Relaxed structures: Nb4AuZnC2

One point defect at a time was put into Nb4AuZnC2: C-on-Zn antisite; Nb vacancy (site 2 of 2); Zn-on-Au antisite. The perfect cell has 32 atoms. Its lattice was held, and the atoms relaxed.

Nb4AuZnC2 (P-6m2), relaxed in PBEsol:
{"group": "P-6m2", "cell": {"a": 3.126, "c": 13.643}, "sites": [["Au", "1a", 0, 0, 0], ["C", "2i", "2/3", "1/3", 0.2532], ["Nb", "2g", 0, 0, 0.3396], ["Nb", "2h", "1/3", "2/3", 0.1654], ["Zn", "1d", "1/3", "2/3", 0.5]]}

A neutral C-on-Zn antisite in Nb4AuZnC2 (P-6m2), 32-atom cell, relaxed in r2SCAN:
{"group": "P-6m2", "cell": {"a": 6.302, "c": 13.724}, "sites": [["Au", "1c", "1/3", "2/3", 0], ["Au", "3j", 0.3351, 0.1675, 0], ["C", "1b", 0, 0, 0.5], ["C", "2i", "2/3", "1/3", 0.2643], ["C", "6n", 0.1637, 0.3275, 0.2588], ["Nb", "2g", 0, 0, 0.1712], ["Nb", "2h", "1/3", "2/3", 0.3395], ["Nb", "6n", 0.325, 0.1625, 0.3529], ["Nb", "6n", 0.5023, 0.0046, 0.1724], ["Zn", "3k", 0.039, 0.5195, 0.5]]}

A neutral C-on-Zn antisite in Nb4AuZnC2 (P-6m2), 32-atom cell, relaxed in PBEsol:
{"group": "P-6m2", "cell": {"a": 6.252, "c": 13.643}, "sites": [["Au", "1a", 0, 0, 0], ["Au", "3j", 0.0022, 0.5011, 0], ["C", "1f", "2/3", "1/3", 0.5], ["C", "2h", "1/3", "2/3", 0.2642], ["C", "6n", 0.3386, 0.1693, 0.2588], ["Nb", "2g", 0, 0, 0.3401], ["Nb", "2i", "2/3", "1/3", 0.1707], ["Nb", "6n", 0.1687, 0.3375, 0.1721], ["Nb", "6n", 0.5042, 0.0085, 0.3524], ["Zn", "3k", 0.1493, 0.2986, 0.5]]}

A neutral Nb vacancy (site 2 of 2) in Nb4AuZnC2 (P-6m2), 32-atom cell, relaxed in r2SCAN:
{"group": "P3m1", "cell": {"a": 6.302, "c": 13.724}, "sites": [["Au", "1b", "1/3", "2/3", 0.0039], ["Au", "3d", 0.3301, 0.165, 0.9989], ["C", "1c", "2/3", "1/3", 0.2496], ["C", "1c", "2/3", "1/3", 0.7484], ["C", "3d", 0.1677, 0.3353, 0.7471], ["C", "3d", 0.1738, 0.3476, 0.2549], ["Nb", "1a", 0, 0, 0.8348], ["Nb", "1b", "1/3", "2/3", 0.3485], ["Nb", "1b", "1/3", "2/3", 0.6571], ["Nb", "3d", 0.001, 0.5005, 0.8349], ["Nb", "3d", 0.006, 0.503, 0.1675], ["Nb", "3d", 0.3272, 0.1636, 0.3345], ["Nb", "3d", 0.3333, 0.1667, 0.6611], ["Zn", "1a", 0, 0, 0.4989], ["Zn", "3d", 0.5092, 0.0183, 0.4989]]}

A neutral Nb vacancy (site 2 of 2) in Nb4AuZnC2 (P-6m2), 32-atom cell, relaxed in PBEsol:
{"group": "P3m1", "cell": {"a": 6.252, "c": 13.643}, "sites": [["Au", "1b", "1/3", "2/3", 0.0032], ["Au", "3d", 0.3272, 0.1636, 0.9994], ["C", "1c", "2/3", "1/3", 0.2502], ["C", "1c", "2/3", "1/3", 0.7481], ["C", "3d", 0.1676, 0.3352, 0.7471], ["C", "3d", 0.1722, 0.3445, 0.254], ["Nb", "1a", 0, 0, 0.8345], ["Nb", "1b", "1/3", "2/3", 0.3471], ["Nb", "1b", "1/3", "2/3", 0.6581], ["Nb", "3d", 0.0005, 0.5003, 0.8354], ["Nb", "3d", 0.0056, 0.5028, 0.1669], ["Nb", "3d", 0.3279, 0.164, 0.3351], ["Nb", "3d", 0.3334, 0.1667, 0.6612], ["Zn", "1a", 0, 0, 0.499], ["Zn", "3d", 0.507, 0.0141, 0.499]]}

A neutral Zn-on-Au antisite in Nb4AuZnC2 (P-6m2), 32-atom cell, relaxed in r2SCAN:
{"group": "P-6m2", "cell": {"a": 6.302, "c": 13.724}, "sites": [["Au", "3j", 0.1668, 0.3336, 0], ["C", "2g", 0, 0, 0.2514], ["C", "6n", 0.5002, 0.0004, 0.2529], ["Nb", "2h", "1/3", "2/3", 0.1645], ["Nb", "2i", "2/3", "1/3", 0.3402], ["Nb", "6n", 0.1663, 0.3326, 0.3391], ["Nb", "6n", 0.3348, 0.1674, 0.1652], ["Zn", "1d", "1/3", "2/3", 0.5], ["Zn", "1e", "2/3", "1/3", 0], ["Zn", "3k", 0.3376, 0.1688, 0.5]]}

A neutral Zn-on-Au antisite in Nb4AuZnC2 (P-6m2), 32-atom cell, relaxed in PBEsol:
{"group": "P-6m2", "cell": {"a": 6.252, "c": 13.643}, "sites": [["Au", "3j", 0.5007, 0.0015, 0], ["C", "2h", "1/3", "2/3", 0.2517], ["C", "6n", 0.3327, 0.1664, 0.2529], ["Nb", "2g", 0, 0, 0.34], ["Nb", "2i", "2/3", "1/3", 0.1647], ["Nb", "6n", 0.0006, 0.5003, 0.3391], ["Nb", "6n", 0.1662, 0.3324, 0.165], ["Zn", "1a", 0, 0, 0], ["Zn", "1f", "2/3", "1/3", 0.5], ["Zn", "3k", 0.1649, 0.3299, 0.5]]}
